Crystal record: Ti3Ta4NbC4 (P3m1)

The starting structure is that of Ta2C (P-3m1), with 3/8 of the Ta replaced by Ti and 1/8 of the Ta replaced by Nb in one ordered arrangement.

Our DFT code relaxed the cell in r2SCAN, with our DFT code's soft PAW datasets, plane waves to 500 eV, Gaussian smearing of 0.1 eV. That geometry also served for LAK (VASP). A copy was also relaxed with PBEsol (our DFT code) and the machine-learned potential MACE-MPA-0.

Computing times, on virtual CPUs of a shared AMD EPYC server
Method | k-points | One run
r2SCAN (our DFT code) | 11×11×2 | 59 s on 1 CPU
r2SCAN (VASP) | 11×11×2 | not given
PBEsol (our DFT code) | 11×11×2 | 37 s on 1 CPU
mBEEF (VASP) | 11×11×2 | not given
LAK (VASP) | 11×11×2 | not given
HSE06 (our DFT code) | 10×10×2 | 64 s on 6 CPUs
MACE-MPA-0 | n/a | under 1 s on 1 CPU
One run is the wall time to compute the 12-atom cell from scratch, at fixed geometry with those k-points, plus any analysis of its bands, orbitals and charges, which differs between methods.

The formation energy's elemental references include diamond-cubic C. The density of states is a broadened average over interpolated bands, and can be 20% or more from the value at the Fermi level itself. The k-mesh alone can make changes of about 3% in the density of states, so its trend here is hardly resolved.

The crystal is trigonal (P3m1). Its primitive cell in extended XYZ format, in Å:
12
Lattice="1.5458 -2.6774 0 -3.0915 0 0 0 0 -19.7271" pbc="T T T"
C 0 0 -0.019
C 0 0 -14.787
C 0 0 -9.888
C 0 0 -4.89
Ti -1.546 -0.892 -13.589
Ti -1.546 -0.892 -3.709
Ti 0 -1.785 -1.198
Nb -1.546 -0.892 -8.618
Ta -1.546 -0.892 -18.495
Ta 0 -1.785 -16.035
Ta 0 -1.785 -11.139
Ta 0 -1.785 -6.132

Property | Method and value
Formation energy (eV/atom) | r2SCAN gives −0.725, PBEsol gives −0.651, MACE-MPA-0 gives −0.634
Bulk modulus (GPa) | MACE-MPA-0 gives 216
Density of states within 0.4 eV of E_F (states/eV per atom) | r2SCAN gives 0.60, PBEsol gives 0.68, LAK gives 0.55

At 0 K, PBEsol finds it unstable, with imaginary vibration at the zone centre (down to 38i cm⁻¹).